Monoclinic KNa5H4F2 from first principles

KNa5H4F2 was derived from K3H2F (P-3m1) by replacing 83.3% of the K by Na in an ordered pattern.

r2SCAN: meta-GGA DFT (our DFT code), gave the structure
G0W0@r2SCAN: many-body GW (VASP), at the r2SCAN geometry
PBEsol: plane-wave DFT (our DFT code), relaxed for itself

Computing times, on virtual CPUs of a shared AMD EPYC server
Method | k-points | One run
r2SCAN (our DFT code) | 7×7×7 | 2.5 min on 1 CPU
PBEsol (our DFT code) | 7×7×7 | 85 s on 1 CPU
r2SCAN+D3(BJ) (our DFT code) | 7×7×7 | 68 s on 1 CPU
HSE06 (our DFT code) | 5×5×5 | 95 s on 2 CPUs
G0W0@r2SCAN (VASP) | 3×3×3 | not given
evGW0@r2SCAN (VASP) | 3×3×3 | not given
RPA@r2SCAN (VASP) | n/a | not given
One run is the wall time to compute the 12-atom cell from scratch, at fixed geometry with those k-points, plus any analysis of its bands, orbitals and charges, which differs between methods. Semilocal runs correct the energies, forces and stresses of HSE06 (our DFT code) for a coarse k-mesh, and a single run's time leaves them out. The RPA's time for a cell covers about twenty starts of its program, on the primitive cell and several k-meshes, which count as one run.

The G0W0@r2SCAN gap is rough, as its basis and k-mesh aren't fully converged.

Method | Band gap (eV) | Formation energy (eV/atom) | Volume per atom (Å³) | Mean static permittivity
r2SCAN | 4.08 | −1.143 | 14.44 | 8.1
G0W0@r2SCAN | 6.56 | n/a | n/a | n/a
PBEsol | 3.36 | −1.021 | 14.47 | 9.0

In r2SCAN the gap is indirect; the valence edge is mainly H s; the conduction edge is mainly Na s. The self-consistent evGW0@r2SCAN in the program VASP gives a band gap of 6.93 eV. Local-orbital LDA in the program CP2K disagrees on the volume per atom, giving 13.22 Å³.

At 0 K, r2SCAN finds no imaginary vibration at the zone centre. Its r2SCAN energy of mixing from K3H2F and Na3H2F in the P-3m1 structure is +26 meV/atom. The RPA's numerical error is about 5 meV per atom in a crystal with a clear gap and 15 in one without, or at times three times that, so it doesn't resolve smaller differences. In RPA@r2SCAN (VASP), at the r2SCAN geometry, this crystal's formation energy from the elements is −1.175 eV/atom, and its energy of mixing from K3H2F and Na3H2F in the P-3m1 structure is 19.8 meV/atom.

The crystal is monoclinic, Cm (No. 8), with a = 17.895 Å, b = 3.426 Å, c = 5.993 Å, β = 109.4°. Its sites are H 2a (0.0881, 0, 0.416), 2a (0.5834, 0, 0.923), 2a (0.9269, 0, 0.577), 2a (0.4187, 0, 0.102); F 2a (0.7401, 0, 0.761), 2a (0.2460, 0, 0.229); Na 2a (0.0039, 0, 0.008), 2a (0.5029, 0, 0.499), 2a (0.8280, 0, 0.159), 2a (0.6664, 0, 0.329), 2a (0.1653, 0, 0.836); K 2a (0.3302, 0, 0.663).